Magnetic moments of BiMn2NiO6 (Cmcm)

The starting structure is that of Mg2BiVO6 (Cmcm), with V replaced by Ni, and Mg replaced by Mn.

Method
VASP relaxed the atoms and the lattice in PBE+U, with PBE PAW potentials (O, Mn_pv, Ni_pv, Bi), a 520 eV cutoff, Gaussian smearing of 0.05 eV, U = 3.9 eV on Mn d, U = 6.2 eV on Ni d and 4×4×4 k-points along the computed cell's own vectors. r2SCAN was run once at that geometry, with no U, from the same starting spins. The spins are collinear and spin–orbit coupling is left out, so no moment has an orbital part. An atom's moment is the part within a sphere round it, so the atoms' moments needn't add up to the cell's. In a test, such moments on V to Ni lay typically 0.2 to 0.4 μB from measured ordered moments. In a test, a search of spin orders like the one below ended with antiparallel spins for three in four known antiferromagnets, and with parallel ones for seven in eight ferromagnets.

Computing times, on virtual CPUs of a shared server
Method | k-points | Work | Runs | Total CPU time
PBE+U (VASP) | 4×4×4 | 1 cell of 20 atoms, relaxed | 26 | 14 h
r2SCAN (VASP) | 4×4×4 | 1 cell of 20 atoms, fixed geometry | 1 | 43 min
A total includes any relaxation, mostly from another method's geometry, and further runs for band edges, spin states, other properties or references, whose cells and meshes can differ.

A machine-learned potential finds that the relaxed structure, once disturbed, distorts and gains about 145 meV per atom or more. The PBE+U formation energy is against the pure elements, each relaxed by the same method but with no U on Mn or Ni. It includes the fitted corrections of Wang et al. (2021) that the Materials Project uses: −0.687 eV for each O, −1.668 eV for each Mn and −2.541 eV for each Ni. In a test on known compounds, such values lay typically 0.05 eV per atom from measured enthalpies, and over 0.18 in one case of ten. It doesn't show whether the crystal is stable against other compounds.

Structure
The crystal is orthorhombic (Cmcm). Its 20-atom cell in JSON:
{"lattice_angstrom": [[3.8966, -6.4199, 0.0], [3.8966, 6.4199, 0.0], [0.0, 0.0, 5.2803]], "species": ["O", "O", "O", "O", "O", "O", "O", "O", "O", "O", "O", "O", "Mn", "Mn", "Mn", "Mn", "Ni", "Ni", "Bi", "Bi"], "fractional": [[0.3825, 0.9787, 0.25], [0.6175, 0.0213, 0.75], [0.9787, 0.3825, 0.75], [0.0213, 0.6175, 0.25], [0.607, 0.393, 0.4887], [0.393, 0.607, 0.9887], [0.393, 0.607, 0.5113], [0.607, 0.393, 0.0113], [0.1751, 0.1751, 0.0], [0.8249, 0.8249, 0.5], [0.1751, 0.1751, 0.5], [0.8249, 0.8249, 0.0], [0.4014, 0.2412, 0.25], [0.5986, 0.7588, 0.75], [0.7588, 0.5986, 0.25], [0.2412, 0.4014, 0.75], [0.288, 0.712, 0.25], [0.712, 0.288, 0.75], [0.1036, 0.8964, 0.75], [0.8964, 0.1036, 0.25]]}

Spin moments in μB, in the same order of atoms:
PBE+U: −0.18 −0.18 −0.18 −0.18 −0.12 −0.12 −0.12 −0.12 −0.04 −0.04 −0.04 −0.04 3.70 3.70 3.70 3.70 −1.91 −1.91 0.06 0.06
r2SCAN: −0.14 −0.14 −0.14 −0.14 −0.10 −0.10 −0.10 −0.10 −0.02 −0.02 −0.02 −0.02 3.48 3.48 3.48 3.48 −1.70 −1.70 0.08 0.08

Results
Net spin moment of the 20-atom cell: PBE+U gives 10.00 μB, r2SCAN gives 9.99 μB
Formation energy: PBE+U gives −1.486 eV/atom
Volume: PBE+U gives 13.21 Å³ per atom

In PBE+U the state given has antiparallel spins that don't cancel, and a gap at the computed k-points. Its spins started with sizes of 5 μB on Mn and 3 μB on Ni. The crystal was first relaxed from a start with parallel spins, and two other patterns of signs were then tried at that geometry. The lower lay 56 meV per atom of Mn or Ni below the first state, so it was relaxed in its turn and is the one given. The first had parallel spins, with a net moment of 18.00 μB for this cell. An order that wasn't tried may lie lower. The relaxation kept the symmetry of the atoms and their starting spins. Any distortions of under 0.02 Å were then averaged out.